Relaxed structures: Ni5Al2Ge

In Ni5Al2Ge, one Al atom in 8 was replaced by Si, Cu or Zn. All runs used one cell of 32 atoms, in which the atoms and the lattice relaxed.

Ni5Al2Ge (C2/m), relaxed in r2SCAN:
{"group": "C2/m", "cell": {"a": 5.247, "b": 5.248, "c": 7.14, "beta": 111.53}, "sites": [["Al", "4i", 0.2461, 0, 0.4922], ["Ge", "2b", 0, 0.5, 0], ["Ni", "2a", 0, 0, 0], ["Ni", "8j", 0.1238, 0.25, 0.7477]]}

Ni5Al2Ge (C2/m), relaxed in PBEsol:
{"group": "C2/m", "cell": {"a": 5.237, "b": 5.239, "c": 7.132, "beta": 111.52}, "sites": [["Al", "4i", 0.2461, 0, 0.4924], ["Ge", "2b", 0, 0.5, 0], ["Ni", "2a", 0, 0, 0], ["Ni", "8j", 0.1241, 0.25, 0.7482]]}

Ni5Al2Ge (C2/m), relaxed in HISS:
{"group": "C2/m", "cell": {"a": 5.285, "b": 5.293, "c": 6.951, "beta": 112.32}, "sites": [["Al", "4i", 0.2449, 0, 0.4899], ["Ge", "2b", 0, 0.5, 0], ["Ni", "2a", 0, 0, 0], ["Ni", "8j", 0.1227, 0.2501, 0.7457]]}

Ni5Al2Ge (C2/m), relaxed in HSE06:
{"group": "C2/m", "cell": {"a": 5.25, "b": 5.257, "c": 7.117, "beta": 111.6}, "sites": [["Al", "4i", 0.2453, 0, 0.4907], ["Ge", "2b", 0, 0.5, 0], ["Ni", "2a", 0, 0, 0], ["Ni", "8j", 0.1226, 0.25, 0.7452]]}

Si substituting for Al in Ni5Al2Ge (C2/m), 1 in 8, relaxed in r2SCAN:
32
Lattice="-1.8491 -1.8491 -6.6409 -0.0007 7.3996 -0.0007 7.3996 -0.0007 -0.0007" pbc="T T T"
Ni 5.535 -1.832 -6.629
Ge 3.702 0.002 -6.603
Ni 1.868 1.835 -6.629
Ge -0.002 3.699 -6.639
Ni 1.842 0.003 -4.955
Ni 1.852 3.697 -4.978
Ni 3.703 5.542 -4.955
Ni -0.003 5.552 -4.978
Ni 5.555 0.031 -4.912
Ni -0.029 1.85 -4.937
Ni 3.731 1.855 -4.912
Ni 5.549 3.671 -4.938
Al 1.848 1.853 -3.368
Si 5.553 1.853 -3.398
Al 1.847 5.547 -3.371
Al 5.553 5.547 -3.369
Al 0.004 -0.003 -3.27
Al 3.696 -0.004 -3.267
Al 0.003 3.703 -3.276
Al 3.697 3.703 -3.271
Ni 1.848 0.006 -1.67
Ni 5.552 0.038 -1.721
Ni -0.039 1.848 -1.72
Ni 3.738 1.852 -1.721
Ni 1.852 3.694 -1.668
Ni 5.548 3.661 -1.721
Ni 3.706 5.547 -1.67
Ni -0.006 5.552 -1.668
Ni 3.716 0.016 -0.007
Ge 1.848 1.852 -0.02
Ni 7.382 3.682 -0.015
Ge 5.551 5.547 -0.021

Si substituting for Al in Ni5Al2Ge (C2/m), 1 in 8, relaxed in PBEsol:
32
Lattice="-1.8451 -1.8451 -6.6423 -0.0004 7.3826 -0.0005 7.3826 -0.0004 -0.0005" pbc="T T T"
Ni 5.522 -1.828 -6.631
Ge 3.693 0.002 -6.608
Ni 1.864 1.83 -6.631
Ge -0.001 3.69 -6.641
Ni 1.838 0.003 -4.959
Ni 1.847 3.688 -4.982
Ni -0.003 5.539 -4.982
Ni 3.694 5.53 -4.959
Ni 5.542 0.031 -4.917
Ni -0.028 1.846 -4.942
Ni 3.722 1.851 -4.917
Ni 5.537 3.663 -4.943
Al 1.844 1.849 -3.368
Si 5.54 1.849 -3.396
Al 1.842 5.534 -3.37
Al 5.54 5.535 -3.368
Al 0.004 -0.003 -3.272
Al 3.687 -0.005 -3.268
Al 0.003 3.695 -3.278
Al 3.688 3.695 -3.273
Ni 1.843 0.007 -1.667
Ni 5.539 0.037 -1.717
Ni -0.038 1.844 -1.716
Ni 3.728 1.847 -1.717
Ni 1.848 3.685 -1.664
Ni 5.535 3.653 -1.717
Ni -0.007 5.539 -1.664
Ni 3.698 5.534 -1.667
Ni 3.707 0.016 -0.007
Ge 1.844 1.847 -0.018
Ni 7.366 3.674 -0.014
Ge 5.538 5.535 -0.018

Si substituting for Al in Ni5Al2Ge (C2/m), 1 in 8, relaxed in HISS:
32
Lattice="-1.8761 -1.8761 -6.3502 -0.009 7.5068 0.0018 7.5068 -0.009 0.0018" pbc="T T T"
Ni 5.61 -1.862 -6.329
Ge 3.757 -0.001 -6.305
Ni 1.896 1.852 -6.329
Ni 1.873 3.749 -4.753
Ni -0.009 5.631 -4.753
Ni 1.864 -0.003 -4.726
Ni 5.639 0.028 -4.672
Ni -0.035 1.876 -4.702
Ni 3.785 1.881 -4.672
Ni 5.625 3.714 -4.7
Ni 3.746 5.613 -4.724
Si 5.63 1.872 -3.268
Al 1.871 1.877 -3.236
Al 1.865 5.623 -3.237
Al 5.626 5.62 -3.234
Al 0.008 -0.008 -3.108
Al 3.745 -0.013 -3.108
Al 0.001 3.759 -3.115
Al 3.741 3.756 -3.106
Ni 5.632 0.037 -1.667
Ni -0.049 1.874 -1.665
Ni 3.795 1.874 -1.667
Ni 5.623 3.7 -1.663
Ni 1.874 0.001 -1.601
Ni 1.874 3.745 -1.595
Ni -0.013 5.632 -1.595
Ni 3.749 5.623 -1.599
Ni 3.774 0.016 -0.005
Ge 1.87 1.877 -0.03
Ni 7.481 3.723 -0.002
Ge 1.865 5.623 0.001
Ge 5.626 5.619 -0.028

Si substituting for Al in Ni5Al2Ge (C2/m), 1 in 8, relaxed in HSE06:
32
Lattice="-1.8564 -1.8564 -6.5465 -0.0187 7.4492 -0.0014 7.4492 -0.0187 -0.0014" pbc="T T T"
Ni 5.575 -1.857 -6.531
Ge 3.724 -0.01 -6.508
Ni 1.877 1.841 -6.531
Ni 1.852 0 -4.869
Ni -0.033 1.863 -4.852
Ni 1.855 3.717 -4.898
Ni 5.578 3.682 -4.853
Ni -0.017 5.589 -4.898
Ni 3.715 5.568 -4.871
Ni 5.595 0.019 -4.829
Ni 3.753 1.861 -4.829
Si 5.587 1.853 -3.369
Al 1.856 1.862 -3.331
Al 1.845 5.579 -3.337
Al 5.578 5.571 -3.333
Al 0.005 -0.003 -3.211
Al 3.72 -0.014 -3.212
Al -0.006 3.728 -3.219
Al 3.712 3.72 -3.212
Ni 1.86 0.002 -1.658
Ni 5.589 0.026 -1.716
Ni -0.045 1.861 -1.707
Ni 3.76 1.855 -1.716
Ni 1.855 3.714 -1.653
Ni 5.576 3.67 -1.708
Ni -0.02 5.589 -1.653
Ni 3.717 5.576 -1.66
Ni 3.743 0.009 -0.005
Ge 1.86 1.858 -0.03
Ni 7.423 3.689 -0.007
Ge 1.848 5.582 -0.002
Ge 5.573 5.575 -0.031

Cu substituting for Al in Ni5Al2Ge (C2/m), 1 in 8, relaxed in r2SCAN:
32
Lattice="-1.8316 -1.8316 -6.7644 0.0001 7.3306 -0.0012 7.3306 0.0001 -0.0012" pbc="T T T"
Ge 0.008 -0.006 -6.764
Ni 1.797 1.87 -6.751
Ge 3.66 3.674 -6.765
Ni -1.795 5.462 -6.751
Ni 1.798 5.464 -6.74
Ni 1.836 0.002 -5.055
Ni 5.495 0.005 -5.117
Ni -0.005 1.835 -5.074
Ni 3.67 1.83 -5.117
Ni 5.5 3.66 -5.075
Ni 3.667 5.502 -5.056
Ni 1.833 3.665 -5.011
Ni 0 5.498 -5.011
Al 1.835 1.827 -3.441
Cu 5.494 1.828 -3.399
Al 1.84 5.506 -3.435
Al 5.493 5.501 -3.442
Al -0.069 0.067 -3.338
Al 3.734 0.069 -3.343
Al -0.066 3.599 -3.318
Al 3.732 3.596 -3.34
Ni 1.836 -0.002 -1.755
Ni 1.842 3.669 -1.764
Ni 0.004 5.507 -1.764
Ni 3.663 5.501 -1.757
Ni 5.496 -0.028 -1.644
Ni 0.029 1.824 -1.643
Ni 3.637 1.831 -1.644
Ni 5.49 3.694 -1.645
Ge 5.49 1.825 -0.022
Ni 0.038 3.704 -0.025
Ge 1.839 5.504 -0.026

Cu substituting for Al in Ni5Al2Ge (C2/m), 1 in 8, relaxed in PBEsol:
32
Lattice="-1.8272 -1.8272 -6.7626 0 7.3134 -0.0013 7.3134 0 -0.0013" pbc="T T T"
Ni 1.793 1.865 -6.75
Ni -1.792 5.45 -6.75
Ni 1.795 5.452 -6.739
Ni 1.831 0.002 -5.057
Ni 5.483 0.007 -5.118
Ni -0.006 1.831 -5.076
Ni 3.663 1.827 -5.118
Ni 5.487 3.65 -5.077
Ni 3.659 5.488 -5.058
Ni 1.828 3.656 -5.014
Ni -0.001 5.485 -5.014
Al 1.831 1.823 -3.438
Cu 5.481 1.824 -3.399
Al 1.836 5.493 -3.433
Al 5.48 5.487 -3.439
Al -0.071 0.069 -3.338
Al 3.728 0.071 -3.344
Al -0.068 3.589 -3.319
Al 3.726 3.586 -3.34
Ni 1.832 -0.002 -1.751
Ni 1.837 3.66 -1.76
Ni 0.004 5.494 -1.76
Ni 3.655 5.489 -1.753
Ni 5.483 -0.025 -1.642
Ni 0.026 1.82 -1.641
Ni 3.632 1.826 -1.642
Ni 5.477 3.682 -1.642
Ge 1.836 1.821 0
Ge 5.477 1.82 -0.017
Ni 0.038 3.694 -0.025
Ge 1.835 5.491 -0.025
Ge 5.478 5.493 -0.002

Cu substituting for Al in Ni5Al2Ge (C2/m), 1 in 8, relaxed in HISS:
32
Lattice="-1.8418 -1.8418 -6.6003 0.0029 7.3632 0.0003 7.3632 0.0029 0.0003" pbc="T T T"
Ge 0.007 -0.009 -6.591
Ni 1.786 1.897 -6.594
Ge 3.674 3.69 -6.591
Ni -1.783 5.466 -6.594
Ni 1.789 5.469 -6.572
Ni 5.516 -0.003 -4.996
Ni 3.677 1.836 -4.996
Ni 1.846 0.003 -4.925
Ni 0.003 1.839 -4.933
Ni 1.845 3.681 -4.859
Ni 5.522 3.686 -4.933
Ni 0 5.525 -4.859
Ni 3.686 5.529 -4.924
Al 1.845 1.833 -3.37
Al 1.853 5.533 -3.37
Al 5.516 5.528 -3.37
Al 3.758 0.078 -3.253
Cu 5.515 1.835 -3.304
Al -0.077 0.074 -3.242
Al -0.071 3.609 -3.223
Al 3.757 3.606 -3.242
Ni 1.85 3.688 -1.754
Ni 0.008 5.53 -1.754
Ni 1.846 -0.004 -1.745
Ni 3.679 5.529 -1.745
Ni 5.518 -0.041 -1.593
Ni 0.045 1.834 -1.595
Ni 3.639 1.838 -1.593
Ni 5.517 3.728 -1.594
Ge 5.515 1.835 -0.03
Ni 0.058 3.738 -0.022
Ge 1.849 5.529 -0.027

Cu substituting for Al in Ni5Al2Ge (C2/m), 1 in 8, relaxed in HSE06:
32
Lattice="-1.8394 -1.8394 -6.7151 0.0017 7.3569 -0.0003 7.3569 0.0017 -0.0003" pbc="T T T"
Ge 0.006 -0.006 -6.707
Ni 1.792 1.889 -6.705
Ge 3.673 3.685 -6.707
Ni -1.789 5.469 -6.705
Ni 1.794 5.471 -6.688
Ni 5.511 -0.001 -5.076
Ni 3.676 1.833 -5.076
Ni 1.845 0.001 -5.008
Ni 0.002 1.839 -5.021
Ni 1.842 3.679 -4.951
Ni 5.518 3.681 -5.022
Ni 0.001 5.52 -4.951
Ni 3.68 5.524 -5.009
Al 1.843 1.832 -3.428
Cu 5.512 1.834 -3.368
Al 1.849 5.527 -3.423
Al 5.511 5.522 -3.428
Al -0.075 0.072 -3.303
Al 3.753 0.075 -3.309
Al -0.07 3.608 -3.282
Al 3.751 3.604 -3.304
Ni 1.843 -0.003 -1.768
Ni 1.849 3.684 -1.778
Ni 0.006 5.526 -1.778
Ni 3.676 5.522 -1.768
Ni 5.515 -0.04 -1.629
Ni 0.043 1.832 -1.632
Ni 3.638 1.837 -1.629
Ni 5.511 3.722 -1.632
Ge 5.512 1.834 -0.032
Ni 0.051 3.728 -0.024
Ge 1.845 5.523 -0.029

Zn substituting for Al in Ni5Al2Ge (C2/m), 1 in 8, relaxed in r2SCAN:
32
Lattice="-1.8423 -1.8423 -6.7161 0.0003 7.3731 -0.0012 7.3731 0.0003 -0.0012" pbc="T T T"
Ni 1.824 1.865 -6.711
Ni -1.822 5.511 -6.711
Ni 1.825 5.511 -6.703
Ni 5.528 -0.004 -5.059
Ni 3.683 1.842 -5.059
Ni 1.846 0.001 -5.021
Ni 0.005 1.843 -5.034
Ni 1.845 3.687 -4.997
Ni 5.53 3.692 -5.035
Ni 0.001 5.531 -4.997
Ni 3.688 5.533 -5.022
Al 1.846 1.841 -3.412
Zn 5.528 1.841 -3.4
Al 1.847 5.534 -3.412
Al 5.528 5.533 -3.414
Al -0.028 0.029 -3.309
Al 3.716 0.029 -3.313
Al -0.028 3.658 -3.301
Al 3.715 3.658 -3.311
Ni 1.845 -0.003 -1.719
Ni 5.528 -0.021 -1.658
Ni 0.023 1.84 -1.659
Ni 3.666 1.842 -1.658
Ni 1.848 3.691 -1.724
Ni 5.526 3.709 -1.66
Ni 0.004 5.534 -1.724
Ni 3.684 5.532 -1.72
Ge 1.847 1.84 -0.001
Ge 5.527 1.84 -0.014
Ni 0.021 3.707 -0.012
Ge 1.847 5.533 -0.01
Ge 5.527 5.534 -0.002

Zn substituting for Al in Ni5Al2Ge (C2/m), 1 in 8, relaxed in PBEsol:
32
Lattice="-1.8379 -1.8379 -6.7153 0.0002 7.3552 -0.001 7.3552 0.0002 -0.001" pbc="T T T"
Ni 1.819 1.86 -6.71
Ni -1.818 5.497 -6.71
Ni 1.82 5.498 -6.701
Ni 5.515 -0.002 -5.062
Ni 3.675 1.837 -5.062
Ni 1.841 0.001 -5.023
Ni 0.004 1.839 -5.037
Ni 1.84 3.678 -4.999
Ni 5.517 3.681 -5.038
Ni 0 5.517 -4.999
Ni 3.679 5.519 -5.024
Al 1.841 1.837 -3.41
Zn 5.514 1.837 -3.398
Al 1.843 5.52 -3.409
Al 5.514 5.519 -3.411
Al -0.031 0.031 -3.31
Al 3.709 0.031 -3.315
Al -0.03 3.647 -3.302
Al 3.708 3.647 -3.312
Ni 1.841 -0.003 -1.716
Ni 5.515 -0.019 -1.655
Ni 0.02 1.835 -1.655
Ni 3.659 1.837 -1.655
Ni 1.843 3.681 -1.72
Ni 5.513 3.698 -1.656
Ni 0.004 5.521 -1.72
Ni 3.675 5.519 -1.717
Ge 1.843 1.835 -0.001
Ge 5.512 1.835 -0.012
Ni 0.021 3.698 -0.012
Ge 1.843 5.521 -0.01
Ge 5.512 5.521 -0.002

Zn substituting for Al in Ni5Al2Ge (C2/m), 1 in 8, relaxed in HISS:
32
Lattice="-1.8554 -1.8554 -6.5317 0.0021 7.4171 0.0007 7.4171 0.0021 0.0007" pbc="T T T"
Ge 0.001 -0.004 -6.529
Ni 1.827 1.881 -6.529
Ge 3.706 3.711 -6.528
Ni -1.826 5.535 -6.529
Ni 1.829 5.536 -6.515
Ni 1.858 0 -4.87
Ni 5.559 -0.01 -4.912
Ni 0.011 1.853 -4.881
Ni 3.698 1.851 -4.912
Ni 5.562 3.72 -4.88
Ni 3.71 5.567 -4.87
Ni 1.857 3.709 -4.838
Ni 0.001 5.564 -4.838
Al 1.857 1.851 -3.331
Zn 5.559 1.851 -3.309
Al 1.859 5.567 -3.332
Al 5.56 5.567 -3.33
Al -0.029 0.029 -3.204
Al 3.738 0.03 -3.209
Al -0.028 3.68 -3.195
Al 3.739 3.68 -3.203
Ni 1.857 -0.004 -1.692
Ni 1.859 3.713 -1.697
Ni 0.006 5.567 -1.697
Ni 3.705 5.567 -1.691
Ni 5.56 -0.028 -1.614
Ni 0.03 1.851 -1.618
Ni 3.679 1.852 -1.614
Ni 5.56 3.74 -1.617
Ge 5.561 1.853 -0.016
Ni 0.028 3.736 -0.01
Ge 1.858 5.566 -0.009

Zn substituting for Al in Ni5Al2Ge (C2/m), 1 in 8, relaxed in HSE06:
32
Lattice="-1.8485 -1.8485 -6.673 0.0036 7.3961 -0.0016 7.3961 0.0036 -0.0016" pbc="T T T"
Ge 0.004 -0.002 -6.67
Ni 1.828 1.876 -6.671
Ge 3.698 3.704 -6.672
Ni -1.821 5.524 -6.671
Ni 1.829 5.525 -6.659
Ni 1.854 0.002 -4.976
Ni 5.544 -0.006 -5.017
Ni 0.012 1.848 -4.989
Ni 3.69 1.847 -5.017
Ni 5.548 3.712 -4.991
Ni 3.702 5.553 -4.978
Ni 1.853 3.7 -4.948
Ni 0.004 5.549 -4.948
Al 1.853 1.847 -3.402
Zn 5.545 1.849 -3.384
Al 1.856 5.553 -3.402
Al 5.547 5.553 -3.403
Al -0.028 0.029 -3.278
Al 3.727 0.031 -3.282
Al -0.026 3.671 -3.269
Al 3.728 3.672 -3.279
Ni 1.851 -0.003 -1.725
Ni 5.545 -0.025 -1.655
Ni 0.031 1.846 -1.658
Ni 3.671 1.849 -1.655
Ni 1.855 3.704 -1.731
Ni 5.546 3.731 -1.66
Ni 0.008 5.551 -1.731
Ni 3.697 5.551 -1.727
Ge 5.545 1.849 -0.021
Ni 0.026 3.722 -0.012
Ge 1.855 5.551 -0.011
